Pd3Cu3In2 (Pmm2)

The starting structure is that of Cu (P6_3/mmc), with 1/4 of the Cu replaced by In and 3/8 of the Cu replaced by Pd in one ordered arrangement.

How was it computed?
We optimised the atoms and lattice with plane-wave r2SCAN in VASP, keeping the symmetry. For comparison we relaxed it with the machine-learned potential PET-MAD-S 1.6.

Computing times, on virtual CPUs of a shared Intel Xeon server
Method | k-points | One run
r2SCAN (VASP) | 10×10×5 | 3.7 min on 8 CPUs
r2SCAN+rVV10 (VASP) | 10×10×5 | 8.6 min on 4 CPUs
PET-MAD-S 1.6 | n/a | under 1 s on 1 CPU
One run is the wall time to compute the 8-atom cell from scratch, at fixed geometry with those k-points, plus any analysis of its bands, orbitals and charges, which differs between methods.

The density of states is a broadened average over interpolated bands, and can be 20% or more from the value at the Fermi level itself. The k-mesh alone can make changes of about 3% in the density of states, so its trend here is hardly resolved.

Where are the atoms?
The crystal is orthorhombic (Pmm2). Its primitive cell in POSCAR format:
Pd3Cu3In2
1.0
4 0 0
0 3.8283 0
0 0 7.8379
Cu Pd In
3 3 2
Direct
0.5 0 0.2746
0 0 0.4862
0.5 0.5 0.4839
0 0.5 0.7309
0.5 0.5 0.0047
0 0.5 0.27
0 0 0.0248
0.5 0 0.7249

What does the calculation predict?
Property | r2SCAN | PET-MAD-S 1.6
Formation energy (eV/atom) | −0.305 | −0.303
Bulk modulus (GPa) | n/a | 124
Density of states within 0.4 eV of E_F (states/eV per atom) | 0.32 | n/a

What is known of its stability?
At 0 K, PBEsol in the program VASP finds no imaginary vibration at the zone centre.